Computed properties of Pb5ZnSe5Te (P3)

This crystal was built from Cd5ZnSe5Te (P3; itself made from CdSe by substitution) by replacing Cd by Pb.

How was it computed?
We optimised the atoms and lattice with plane-wave r2SCAN in VASP, keeping the symmetry. We then ran the hybrid HSE06 (VASP) on the result.

Computing times, on virtual CPUs of a shared Intel Xeon server
Method | k-points | One run
r2SCAN (VASP) | 4×4×3 | not given
r2SCAN (GPAW) | 4×4×3 | 27 min on 8 CPUs
mBJ (VASP) | 4×4×3 | not given
HLE17 (VASP) | 4×4×3 | not given
ωB97X (VASP) | 2×2×2 | not given
HSE06 (VASP) | 2×2×2 | not given
One run is the wall time to compute the 12-atom cell from scratch, at fixed geometry with those k-points, plus any analysis of its bands, orbitals and charges, which differs between methods.

The cell's proportions changed by 35% as it relaxed. A machine-learned potential finds that this structure, once disturbed, distorts and gains at least 59 meV per atom. Spin-orbit coupling is left out of the properties listed below, though the crystal holds Pb and Te.

Where are the atoms?
The crystal is trigonal (P3). Its primitive cell in POSCAR format:
Pb5ZnSe5Te
1.0
8.8338 0 0
-4.4169 7.6503 0
0 0 6.2317
Zn Se Pb Te
1 5 5 1
Direct
0 0 0.0013
0.9964 0.711 0.9249
0 0 0.3999
0.289 0.2854 0.9249
0.7146 0.0036 0.9249
0.6667 0.3333 0.4239
0.9858 0.6745 0.4488
0.3255 0.3113 0.4488
0.3333 0.6667 0.9335
0.6887 0.0142 0.4488
0.6667 0.3333 0.9456
0.3333 0.6667 0.43

What does the calculation predict?
Property | r2SCAN | HSE06
Band gap (eV) | 0.81 | 1.05
Formation energy (eV/atom) | −0.511 | n/a
Volume per atom (Å³) | 35.10 | n/a
Harmonic-mean electron mass (m_e) | 0.652 | n/a

In r2SCAN the gap is indirect; the valence edge is mainly Se p and Pb s. ωB97X typically makes a semiconductor's gap 4.2 eV too wide. The hybrid ωB97X in the program VASP disagrees on the band gap, giving 4.64 eV. PBEsol in the program Quantum ESPRESSO disagrees on the band gap, giving 0.48 eV.

What is known of its stability?
At 0 K, the machine-learned potential PET-OMat-S finds almost no stiffness against one strain.